Monoclinic MoWFe2As4 from first principles

MoWFe2As4 was modelled from CrFeAs2 (Pmn21) by replacing 50% of the Cr by Mo in an ordered pattern, then replacing Cr by W.

How was it computed?
Structure relaxed by r2SCAN in our DFT code. Relaxed separately: the hybrid HSE06 (our DFT code) and PBEsol (our DFT code).

Computing times, on virtual CPUs of a shared AMD EPYC server
Method | k-points | One run
r2SCAN (our DFT code) | 11×7×6 | 2.9 min on 2 CPUs
r2SCAN (VASP) | 11×7×6 | not given
PBEsol (our DFT code) | 11×7×6 | 3.4 min on 1 CPU
r2SCAN (our DFT code, second run) | 11×7×6 | 2 min on 2 CPUs
HISS (our DFT code) | 9×6×5 | 3.3 min on 12 CPUs
HSE06 (our DFT code) | 9×6×5 | 2.2 min on 12 CPUs
PBEsol+DMFT (w2dynamics) | 10×6×6 | not given
One run is the wall time to compute the 8-atom cell from scratch, at fixed geometry with those k-points, plus any analysis of its bands, orbitals and charges, which differs between methods. DMFT's k-points and times are for primitive cells, which can have fewer atoms, and one run covers its bands and all the iterations of its loop.

r2SCAN tends to overstate a metal's moments. HSE06 tends to make a metal's bands too wide and its moments too large, so a GGA is often nearer to measurement. The density of states is a broadened average over interpolated bands, and can be 20% or more from the value at the Fermi level itself. Bulk MoWFe2As4 was computed with parallel spins. At its relaxed geometry under PBEsol, the lower of two antiparallel starts ends about 50 meV per magnetic atom higher, and no other order was tried. That test may not hold for r2SCAN, which finds much larger moments.

Where are the atoms?
The crystal is monoclinic (Pm). Its primitive cell in extended XYZ format, in Å:
8
Lattice="3.3472 0 0 0 5.9163 0.0032 0 0.0026 6.2735" pbc="T T T"
Mo 0 1.427 6.212
W 1.674 4.49 3.071
Fe 0 4.42 0.757
Fe 1.674 1.5 3.883
As 0 0.373 2.374
As 1.674 5.542 5.512
As 0 3.21 4.524
As 1.674 2.716 1.377

What does the calculation predict?
Property | Method and value
Formation energy (eV/atom) | r2SCAN gives −0.099, HSE06 gives −0.130, PBEsol gives −0.157
Spin moment per atom (μB) | r2SCAN gives 0.59, HSE06 gives 0.68, PBEsol gives 0.49
Volume per atom (Å³) | r2SCAN gives 15.53, HSE06 gives 15.77, PBEsol gives 14.86
Density of states at E_F (states/eV per atom) | r2SCAN gives 0.47, HSE06 gives 0.36, PBEsol gives 0.57

It has no band gap in r2SCAN, and the states at the Fermi level are mainly Fe d and Mo d. It has none in HISS or HSE06 either. Dynamical mean-field theory (PBEsol+DMFT in w2dynamics; U = 6.6 eV and J = 0.82 eV on Fe d; U = 3.2 eV and J = 0.53 eV on Mo d; a static U of 2 eV on As p) describes the paramagnet at 600 K. Such results depend on U and J, and some true Mott insulators stay metals. The paramagnet is a metal whose quasiparticles are damped, so its mass enhancement is rough. It has a mass enhancement of 2.8 and unscreened d moments of up to 1.6 μB.

What is known of its stability?
At 0 K, the machine-learned potential PET-OMat-S finds no imaginary vibration in a supercell of 16 atoms.